KVOBr3Cl (P1)

This crystal was modelled from RbVOBr4 (C2) by replacing 25% of the Br by Cl in an ordered pattern, then replacing Rb by K.

How was it computed?
Structure relaxed by r2SCAN+rVV10 in our DFT code. Also run on that structure: the hybrid HSE06 (our DFT code). Relaxed separately: rVV10 (our DFT code).

Computing times, on virtual CPUs of a shared AMD EPYC server
Method | k-points | One run
r2SCAN+rVV10 (our DFT code) | 6×6×4 | 98 s on 1 CPU
rVV10 (our DFT code) | 6×6×4 | 74 s on 1 CPU
TM (VASP) | 6×6×4 | not given
r2SCAN (our DFT code) | 6×6×4 | 49 s on 1 CPU
HSE06 (our DFT code) | 3×3×2 | 33 s on 1 CPU
DD-PBE0+SOC (our DFT code) | 3×3×2 | 2.2 min on 2 CPUs
PBEsol+DMFT (w2dynamics) | 10×6×6 | not given
One run is the wall time to compute the 7-atom cell from scratch, at fixed geometry with those k-points, plus any analysis of its bands, orbitals and charges, which differs between methods. One run of DD-PBE0+SOC (our DFT code) leaves out the run for its permittivity. DMFT's k-points and times are for primitive cells, which can have fewer atoms, and one run covers its bands and all the iterations of its loop.

The formation energy's elemental references include the Br2 molecule.

Where are the atoms?
The crystal is triclinic (P1). Its primitive cell in JSON:
{"lattice_angstrom": [[6.2315, -2.0365, 0.0063], [6.2269, 2.0288, 0.008], [-2.2829, 0.0035, 6.909]], "species": ["O", "V", "Cl", "Br", "Br", "Br", "K"], "fractional": [[0.9758, 0.0254, 0.4967], [0.5873, 0.4143, 0.497], [0.6169, 0.6442, 0.3424], [0.3479, 0.3731, 0.6584], [0.6359, 0.6622, 0.8045], [0.3378, 0.3635, 0.1897], [0.9992, 0.0165, 0.0113]]}

What does the calculation predict?
Property | r2SCAN+rVV10 | HSE06 | rVV10
Band gap (eV) | 1.04 | 1.98 | 0.75
Formation energy (eV/atom) | −1.734 | n/a | −1.659
Volume per atom (Å³) | 25.00 | n/a | 25.19
Bulk modulus (GPa) | n/a | n/a | 18
Shear modulus (GPa) | n/a | n/a | 11

In r2SCAN+rVV10 the gap is indirect; the valence edge is mainly Br p; the conduction edge is mainly V d. Dynamical mean-field theory (PBEsol+DMFT in w2dynamics; U = 5.8 eV and J = 0.64 eV on V d; a static U of 3 eV on Br p and 4 eV on Cl p and 8 eV on O p) describes the paramagnet at 600 K. Such results depend on U and J, and a gap is typically 0.6 eV off. The paramagnet is an insulator, whose states are 2% V d just below the gap and 79% just above. It has a gap of about 0.9 eV and no large unscreened d moment.

What is known of its stability?
At 0 K, r2SCAN+rVV10 finds no imaginary vibration at the zone centre.